Relaxed structures: RhCoNiAl

In RhCoNiAl, one Ni atom in 8 was replaced by Li or Ga. All runs used one cell of 32 atoms, in which the atoms and the lattice relaxed.

Li substituting for Ni in RhCoNiAl (I-4m2), 1 in 8, spin-polarized, relaxed in r2SCAN (doubtful: the cell's symmetry or starting geometry may have kept it from a lower structure):
{"group": "I-4m2", "cell": {"a": 8.196, "c": 11.583}, "sites": [["Al", "2c", 0, 0.5, 0.25], ["Al", "2d", 0, 0.5, 0.75], ["Al", "4e", 0, 0, 0.2479], ["Al", "8g", 0.2479, 0.2479, 0], ["Co", "8i", 0, 0.2485, 0.6242], ["Co", "8i", 0, 0.2555, 0.1278], ["Li", "2a", 0, 0, 0], ["Ni", "2b", 0, 0, 0.5], ["Ni", "4f", 0, 0.5, 0.5001], ["Ni", "8h", 0.2499, 0.2501, 0.75], ["Rh", "8i", 0, 0.2493, 0.3754], ["Rh", "8i", 0, 0.2519, 0.874]]}

Li substituting for Ni in RhCoNiAl (I-4m2), 1 in 8, spin-polarized, relaxed in PBEsol (doubtful: the cell's symmetry or starting geometry may have kept it from a lower structure):
{"group": "I-4m2", "cell": {"a": 8.135, "c": 11.501}, "sites": [["Al", "2c", 0, 0.5, 0.25], ["Al", "2d", 0, 0.5, 0.75], ["Al", "4e", 0, 0, 0.2492], ["Al", "8g", 0.2492, 0.2492, 0], ["Co", "8i", 0, 0.2487, 0.6243], ["Co", "8i", 0, 0.2551, 0.1276], ["Li", "2a", 0, 0, 0], ["Ni", "2b", 0, 0, 0.5], ["Ni", "4f", 0, 0.5, 0.5003], ["Ni", "8h", 0.2497, 0.2503, 0.75], ["Rh", "8i", 0, 0.2496, 0.3752], ["Rh", "8i", 0, 0.2502, 0.8749]]}

Ga substituting for Ni in RhCoNiAl (I-4m2), 1 in 8, spin-polarized, relaxed in r2SCAN (doubtful: the cell's symmetry or starting geometry may have kept it from a lower structure):
{"group": "F-43m", "cell": {"a": 11.621}, "sites": [["Al", "4a", 0, 0, 0], ["Al", "4b", 0, 0, 0.5], ["Al", "24g", 0.0013, 0.25, 0.25], ["Co", "16e", 0.1233, 0.1233, 0.6233], ["Co", "16e", 0.1252, 0.1252, 0.1252], ["Ga", "4d", 0.25, 0.25, 0.75], ["Ni", "4c", 0.25, 0.25, 0.25], ["Ni", "24f", 0, 0, 0.2498], ["Rh", "16e", 0.1248, 0.1248, 0.3752], ["Rh", "16e", 0.125, 0.125, 0.875]]}

Ga substituting for Ni in RhCoNiAl (I-4m2), 1 in 8, spin-polarized, relaxed in PBEsol (doubtful: the cell's symmetry or starting geometry may have kept it from a lower structure):
{"group": "F-43m", "cell": {"a": 11.527}, "sites": [["Al", "4c", 0.25, 0.25, 0.25], ["Al", "4d", 0.25, 0.25, 0.75], ["Al", "24f", 0, 0, 0.2467], ["Co", "16e", 0.1252, 0.1252, 0.1252], ["Co", "16e", 0.1262, 0.1262, 0.6262], ["Ga", "4b", 0, 0, 0.5], ["Ni", "4a", 0, 0, 0], ["Ni", "24g", 0.0005, 0.25, 0.25], ["Rh", "16e", 0.1244, 0.1244, 0.3756], ["Rh", "16e", 0.1256, 0.1256, 0.8744]]}
